Relaxed structures: CeAsS

Films of CeAsS with (100) faces were cut to different thicknesses. Each has the bulk's composition, and bare surfaces. Indices refer to the conventional cell of the ordered crystal (P4/nmm). The in-plane lattice was held at the bulk's, and all atoms relaxed.

CeAsS (P4/nmm), spin-polarized, relaxed in PBE (GPAW):
{"group": "P4/nmm", "origin": 2, "cell": {"a": 3.945, "c": 8.457}, "sites": [["As", "2a", 0.25, 0.75, 0], ["Ce", "2c", 0.25, 0.25, 0.712], ["S", "2c", 0.25, 0.25, 0.3669]]}

The (100) surface of CeAsS (P4/nmm), 3.9 Å film, spin-polarized, relaxed in PBE (GPAW):
6
Lattice="3.9455 0 0 0 8.4572 0 0 0 14.972" pbc="T T F"
S 0 4.083 5.93
As 1.973 8.091 6.78
Ce 1.973 2.558 7
Ce 0 5.899 7.972
As 0 0.367 8.192
S 1.973 4.374 9.042

The (100) surface of CeAsS (P4/nmm), 5.9 Å film, spin-polarized, relaxed in PBE (GPAW):
9
Lattice="3.9455 0 0 0 8.4572 0 0 0 16.9439" pbc="T T F"
As 1.973 8.251 6.541
S 0 3.279 6.586
Ce 0 5.993 6.634
Ce 1.973 2.536 8.472
S 1.973 5.406 8.472
As 0 8.417 8.472
Ce 0 5.993 10.31
S 0 3.279 10.358
As 1.973 8.251 10.403
